Relaxed structures: GeBi2Te4

In GeBi2Te4, every Bi atom was replaced by Sc, Ga or Sb. Each began in the structure of GeBi2Te4, and the atoms and the lattice relaxed within its symmetry.

GeBi2Te4 (I-4m2), unstable to distortion according to a learned potential, relaxed in LDA (CP2K):
{"group": "I-4m2", "cell": {"a": 6.118, "c": 11.998}, "sites": [["Bi", "2b", 0, 0, 0.5], ["Bi", "2d", 0, 0.5, 0.75], ["Ge", "2a", 0, 0, 0], ["Te", "4e", 0, 0, 0.2414], ["Te", "4f", 0, 0.5, 0.01]]}

GeGa2Te4 (I-4m2), unstable to distortion according to a learned potential, relaxed in LDA (CP2K):
{"group": "I-4m2", "cell": {"a": 5.721, "c": 11.237}, "sites": [["Ga", "2b", 0, 0, 0.5], ["Ga", "2d", 0, 0.5, 0.75], ["Ge", "2a", 0, 0, 0], ["Te", "4e", 0, 0, 0.2527], ["Te", "4f", 0, 0.5, 0.5037]]}
